Relaxed structures: HfZr2N3

A uniaxial stress strained HfZr2N3 along [0001]. Positive strain is tensile. Indices refer to the conventional cell of the ordered crystal (P-3m1). On the cubic axes of the simpler crystal in which Zr and Hf aren't told apart, [0001] is of the type <111>. The atoms and the rest of the lattice relaxed, so that the only stress is the imposed one.

HfZr2N3 (P-3m1), +0.75% uniaxial strain along [0001], relaxed in PBE (VASP):
{"group": "P-3m1", "cell": {"a": 3.226, "c": 8.001}, "sites": [["Hf", "1b", 0, 0, 0.5], ["N", "1a", 0, 0, 0], ["N", "2d", "1/3", "2/3", 0.6595], ["Zr", "2d", "1/3", "2/3", 0.1662]]}

HfZr2N3 (P-3m1), +1.5% uniaxial strain along [0001], relaxed in PBE (VASP):
{"group": "P-3m1", "cell": {"a": 3.219, "c": 8.06}, "sites": [["Hf", "1b", 0, 0, 0.5], ["N", "1a", 0, 0, 0], ["N", "2d", "1/3", "2/3", 0.6593], ["Zr", "2d", "1/3", "2/3", 0.1663]]}

HfZr2N3 (P-3m1), +2.25% uniaxial strain along [0001], relaxed in PBE (VASP):
{"group": "P-3m1", "cell": {"a": 3.212, "c": 8.12}, "sites": [["Hf", "1b", 0, 0, 0.5], ["N", "1a", 0, 0, 0], ["N", "2d", "1/3", "2/3", 0.6591], ["Zr", "2d", "1/3", "2/3", 0.1663]]}

HfZr2N3 (P-3m1), +2.25% uniaxial strain along [0001], other dimensions held, relaxed in PBE (VASP):
{"group": "P-3m1", "cell": {"a": 3.233, "c": 8.12}, "sites": [["Hf", "1b", 0, 0, 0.5], ["N", "1a", 0, 0, 0], ["N", "2d", "1/3", "2/3", 0.659], ["Zr", "2d", "1/3", "2/3", 0.1662]]}
